Relaxed structures: YInB2N4

Films of YInB2N4 with (010) faces were cut to different thicknesses. Each has the bulk's composition, and bare surfaces. Indices refer to the conventional cell of the ordered crystal (Cm). The in-plane lattice was held at the bulk's, and all atoms relaxed.

The (010) surface of YInB2N4 (Cm), 4.3 Å film, relaxed in PBE:
24
Lattice="10.9956 -0.0001 0 -0.3288 6.4896 0 0 0 15.8799" pbc="T T F"
In 5.13 3.426 6.128
N 6.762 2.361 6.175
Y 2.873 -0.001 6.355
N 8.79 5.427 6.35
N 1.571 2.169 6.563
N 4.393 5.281 6.644
B 7.604 5.524 6.878
B 0.353 2.478 6.98
N 3.539 1.4 7.94
B 2.276 2.041 7.94
Y 7.856 2.742 7.94
N 10.37 2.728 7.94
B 5.059 5.407 7.94
N 6.622 5.509 7.94
In 10.228 5.538 7.94
N 1.271 5.668 7.94
B 0.353 2.478 8.9
B 7.604 5.524 9.002
N 4.393 5.281 9.236
N 1.571 2.169 9.317
Y 2.873 -0.001 9.525
N 8.79 5.427 9.529
N 6.762 2.361 9.704
In 5.13 3.426 9.752

The (010) surface of YInB2N4 (Cm), 5.8 Å film, relaxed in PBE:
32
Lattice="10.9956 -0.0001 0 -0.3288 6.4896 0 0 0 17.3198" pbc="T T F"
N 6.449 2.351 5.906
N 1.582 2.257 6.328
In 4.943 3.565 6.31
Y 3.138 0.266 6.546
B 0.337 2.101 6.778
N 8.639 4.842 6.771
N 4.494 5.468 7.135
Y 7.938 2.518 7.354
B 7.627 5.396 7.396
N 10.297 1.963 7.63
N 3.66 2.261 7.636
B 2.245 2.497 7.644
In 10.309 5.651 7.934
N 1.346 5.898 7.899
B 5.254 5.527 8.329
N 6.748 5.845 8.39
N 1.415 2.6 8.93
B -0.079 2.282 8.99
In 4.976 2.406 9.385
N 7.008 2.653 9.421
N 4.634 5.208 9.69
N 8.993 5.506 9.684
B 7.579 5.742 9.676
B 2.294 2.151 9.924
Y 2.275 5.763 9.965
N 10.156 2.223 10.185
N 3.306 1.597 10.549
B 5.671 5.346 10.542
Y 8.471 3.511 10.774
In 10.605 0.32 11.01
N 6.915 5.502 10.991
N 0.787 5.596 11.414

The (010) surface of YInB2N4 (Cm), 7.2 Å film, relaxed in PBE:
40
Lattice="10.9956 -0.0001 0 -0.3288 6.4896 0 0 0 18.7597" pbc="T T F"
N 5.733 1.849 6.344
In 4.85 3.658 6.481
N 8.666 4.477 6.586
Y 3.427 0.697 6.676
N 1.349 2.129 6.757
N 4.617 5.561 7.146
B 0.108 2.045 7.218
B 7.817 5.268 7.185
Y 7.717 2.326 7.42
N 1.61 5.645 7.619
In 10.568 5.378 7.688
N 3.401 2.689 7.958
N 10.062 2.014 8.078
B 1.984 2.506 8.066
B 5.54 6.038 8.124
N 7.065 6.044 8.092
In 4.98 2.173 9.38
B 10.744 2.18 9.38
N 1.222 2.528 9.38
N 6.965 2.831 9.38
Y 2.863 4.924 9.38
N 9.265 5.615 9.38
B 7.895 5.912 9.38
N 4.885 6.45 9.38
B 5.54 6.038 10.635
N 10.062 2.014 10.682
B 1.984 2.506 10.693
N 7.065 6.044 10.667
N 3.401 2.689 10.802
In 10.568 5.378 11.071
N 1.61 5.645 11.141
Y 7.717 2.326 11.34
B 0.108 2.045 11.542
B 7.817 5.268 11.574
N 4.617 5.561 11.614
N 1.349 2.129 12.002
Y 3.427 0.697 12.084
N 8.666 4.477 12.174
In 4.85 3.658 12.279
N 5.733 1.849 12.416
